Relaxed structures: CdAl2Se4

One point defect at a time was put into CdAl2Se4: Cd-on-Se antisite; Cd vacancy; Al interstitial. The perfect cell has 28 atoms. Its lattice was held, and the atoms relaxed.

A neutral Cd-on-Se antisite in CdAl2Se4 (Fd-3m), 28-atom cell, relaxed in PBEsol (GPAW):
28
Lattice="5.4091 0 -5.4091 5.4091 0 5.4091 0 -10.8178 0" pbc="T T T"
Cd 5.389 -5.406 -5.389
Se 4.211 -9.613 -4.211
Se 6.596 -1.218 -4.208
Al 4.036 -1.368 -4.036
Se 6.902 -6.892 -3.913
Se 3.904 -3.924 -3.904
Cd 2.753 -8.06 -2.753
Se 9.323 -6.892 -1.493
Se 1.487 -3.975 -1.487
Se 3.878 -1.537 -1.476
Cd 6.826 -9.373 -1.417
Al 6.8 -6.533 -1.391
Al 4.032 -4.068 -1.353
Se 1.274 -9.619 -1.274
Al 1.343 -1.429 -1.343
Se 4.227 -6.624 -1.205
Se 6.618 -4.085 -1.209
Se 9.617 -1.218 -1.186
Cd 5.316 -0.067 0.093
Al 1.358 -9.457 1.225
Se 6.614 -6.624 1.182
Se 4.209 -4.22 1.2
Al 4.057 -6.771 1.352
Al 6.762 -4.068 1.378
Se 3.872 -9.339 1.537
Se 6.885 -1.537 1.532
Cd 2.754 -2.667 2.655
Al 4.184 -9.457 4.051

A neutral Cd vacancy in CdAl2Se4 (Fd-3m), 28-atom cell, spin-polarized, relaxed in PBEsol (GPAW):
{"group": "P-4m2", "cell": {"a": 7.65, "c": 10.818}, "sites": [["Al", "4j", 0, 0.2562, 0.1234], ["Al", "4k", 0.251, 0.5, 0.3674], ["Cd", "1d", 0, 0, 0.5], ["Cd", "2g", 0, 0.5, 0.7524], ["Se", "4j", 0, 0.2214, 0.8876], ["Se", "4j", 0, 0.2753, 0.3608], ["Se", "4k", 0.23, 0.5, 0.1332], ["Se", "4k", 0.275, 0.5, 0.6096]]}

A neutral Al interstitial in CdAl2Se4 (Fd-3m), 28-atom cell, relaxed in PBEsol (GPAW):
29
Lattice="5.4091 0 -5.4091 5.4091 0 5.4091 0 -10.8178 0" pbc="T T T"
Se 4.253 -9.596 -4.201
Al 4.133 -1.313 -4.091
Se 4.019 -3.902 -3.872
Cd 2.744 -8.123 -2.694
Al 7.152 -1.559 -1.56
Se 6.938 -9.314 -1.477
Se 1.59 -3.962 -1.45
Se 3.981 -1.505 -1.494
Al 6.836 -6.784 -1.371
Al 1.449 -1.362 -1.37
Al 4.184 -4.073 -1.279
Se 1.27 -9.623 -1.203
Se 4.289 -6.618 -1.244
Se 6.771 -4.13 -1.216
Cd 5.395 -10.776 0.061
Se 6.728 -6.617 1.183
Al 1.398 -9.414 1.348
Al 4.175 -6.716 1.3
Se 4.322 -4.163 1.252
Se 1.315 -1.202 1.27
Se 1.552 -6.881 1.45
Al 6.883 -4.064 1.407
Se 3.953 -9.278 1.517
Cd 1.738 -3.854 1.539
Se 6.971 -1.473 1.505
Se 3.963 -6.958 3.845
Al 4.122 -9.529 4.066
Se 4.238 -1.292 4.152
Cd 5.342 -5.481 5.333
